Computed properties of Sb4SnGe7 (P2)

Sb4SnGe7 was modelled from PbSn2 (P2; itself made from Sn by substitution) by replacing Pb by Sb, then replacing 87.5% of the Sn by Ge in an ordered pattern.

How was it computed?
We optimised the atoms and lattice with plane-wave PBEsol, keeping the symmetry. For comparison we relaxed it with the machine-learned potential PET-OMAD-S.

Computing times, on virtual CPUs of a shared Intel Xeon (Granite Rapids) server
Method | k-points | One run
PBEsol | 11×1×8 | 3.3 min on 2 CPUs
PET-OMAD-S | n/a | under 1 s on 1 CPU
One run is the wall time to compute the 12-atom cell from scratch, at fixed geometry with those k-points, plus any analysis of its bands, orbitals and charges, which differs between methods.

A machine-learned potential finds that this structure, once disturbed, distorts and gains at least 24 meV per atom. The density of states is a broadened average over interpolated bands, and can be 20% or more from the value at the Fermi level itself.

Where are the atoms?
The crystal is monoclinic, P2 (No. 3), with a = 3.019 Å, b = 23.532 Å, c = 4.058 Å, β = 111.6°. Its sites are Ge 1b (0, 0.9284, 1/2), 1a (0, 0.9999, 0), 1c (1/2, 0.8557, 0), 1c (1/2, 0.4870, 0), 1b (0, 0.2423, 1/2), 1a (0, 0.3149, 0), 1c (1/2, 0.1715, 0); Sn 1d (1/2, 0.0858, 1/2); Sb 1d (1/2, 0.7702, 1/2), 1b (0, 0.5716, 1/2), 1a (0, 0.6713, 0), 1d (1/2, 0.4013, 1/2).

What does the calculation predict?
Property | PBEsol | PET-OMAD-S
Formation energy (eV/atom) | 0.163 | 0.165
Volume per atom (Å³) | 22.34 | 22.28
Density of states within 0.4 eV of E_F (states/eV per atom) | 0.45 | n/a

It has no band gap in PBEsol, and the states at the Fermi level are mainly Ge p and Sb p.

What is known of its stability?
At 0 K, PET-OMAD-S finds it unstable, with imaginary vibration in a supercell of 48 atoms (down to 61i cm⁻¹). In PBEsol it is unstable against its elements.